Relaxed structures: Nb2RuPt3Si4

In Nb2RuPt3Si4 at 15 GPa, every Pt atom was replaced by Co or Pd. Each began in the structure of Nb2RuPt3Si4, and the atoms and the lattice relaxed at 15 GPa within its symmetry.

Nb2RuPt3Si4 (P-4m2), at 15 GPa, relaxed in LDA (Quantum ESPRESSO):
{"group": "P-4m2", "cell": {"a": 3.702, "c": 10.281}, "sites": [["Nb", "2g", 0, 0.5, 0.2182], ["Pt", "1b", 0.5, 0.5, 0], ["Pt", "2g", 0, 0.5, 0.6407], ["Ru", "1a", 0, 0, 0], ["Si", "1c", 0.5, 0.5, 0.5], ["Si", "1d", 0, 0, 0.5], ["Si", "2g", 0, 0.5, 0.86]]}

Nb2RuPt3Si4 (P-4m2), at 15 GPa, relaxed in MS-PBEl (VASP):
{"group": "P-4m2", "cell": {"a": 3.732, "c": 10.339}, "sites": [["Nb", "2g", 0, 0.5, 0.2187], ["Pt", "1b", 0.5, 0.5, 0], ["Pt", "2g", 0, 0.5, 0.6405], ["Ru", "1a", 0, 0, 0], ["Si", "1c", 0.5, 0.5, 0.5], ["Si", "1d", 0, 0, 0.5], ["Si", "2g", 0, 0.5, 0.8603]]}

Nb2RuCo3Si4 (P-4m2), at 15 GPa, relaxed in r2SCAN (VASP):
{"group": "P-4m2", "cell": {"a": 3.749, "c": 8.813}, "sites": [["Co", "1b", 0.5, 0.5, 0], ["Co", "2g", 0, 0.5, 0.6211], ["Nb", "2g", 0, 0.5, 0.2577], ["Ru", "1a", 0, 0, 0], ["Si", "1c", 0.5, 0.5, 0.5], ["Si", "1d", 0, 0, 0.5], ["Si", "2g", 0, 0.5, 0.8575]]}

Nb2RuCo3Si4 (P-4m2), at 15 GPa, relaxed in PBEsol (VASP):
{"group": "P-4m2", "cell": {"a": 3.74, "c": 8.784}, "sites": [["Co", "1b", 0.5, 0.5, 0], ["Co", "2g", 0, 0.5, 0.621], ["Nb", "2g", 0, 0.5, 0.2568], ["Ru", "1a", 0, 0, 0], ["Si", "1c", 0.5, 0.5, 0.5], ["Si", "1d", 0, 0, 0.5], ["Si", "2g", 0, 0.5, 0.8572]]}

Nb2RuPd3Si4 (P-4m2), at 15 GPa, relaxed in r2SCAN (VASP):
{"group": "P-4m2", "cell": {"a": 3.693, "c": 10.466}, "sites": [["Nb", "2g", 0, 0.5, 0.217], ["Pd", "1b", 0.5, 0.5, 0], ["Pd", "2g", 0, 0.5, 0.6415], ["Ru", "1a", 0, 0, 0], ["Si", "1c", 0.5, 0.5, 0.5], ["Si", "1d", 0, 0, 0.5], ["Si", "2g", 0, 0.5, 0.8586]]}

Nb2RuPd3Si4 (P-4m2), at 15 GPa, relaxed in PBEsol (VASP):
{"group": "P-4m2", "cell": {"a": 3.677, "c": 10.405}, "sites": [["Nb", "2g", 0, 0.5, 0.2187], ["Pd", "1b", 0.5, 0.5, 0], ["Pd", "2g", 0, 0.5, 0.642], ["Ru", "1a", 0, 0, 0], ["Si", "1c", 0.5, 0.5, 0.5], ["Si", "1d", 0, 0, 0.5], ["Si", "2g", 0, 0.5, 0.8588]]}

Nb2RuPd3Si4 (P-4m2), at 15 GPa, relaxed in LDA (Quantum ESPRESSO):
{"group": "P-4m2", "cell": {"a": 3.662, "c": 10.318}, "sites": [["Nb", "2g", 0, 0.5, 0.2193], ["Pd", "1b", 0.5, 0.5, 0], ["Pd", "2g", 0, 0.5, 0.6418], ["Ru", "1a", 0, 0, 0], ["Si", "1c", 0.5, 0.5, 0.5], ["Si", "1d", 0, 0, 0.5], ["Si", "2g", 0, 0.5, 0.859]]}

Nb2RuPd3Si4 (P-4m2), at 15 GPa, relaxed in MS-PBEl (VASP):
{"group": "P-4m2", "cell": {"a": 3.69, "c": 10.415}, "sites": [["Nb", "2g", 0, 0.5, 0.2186], ["Pd", "1b", 0.5, 0.5, 0], ["Pd", "2g", 0, 0.5, 0.6418], ["Ru", "1a", 0, 0, 0], ["Si", "1c", 0.5, 0.5, 0.5], ["Si", "1d", 0, 0, 0.5], ["Si", "2g", 0, 0.5, 0.8591]]}
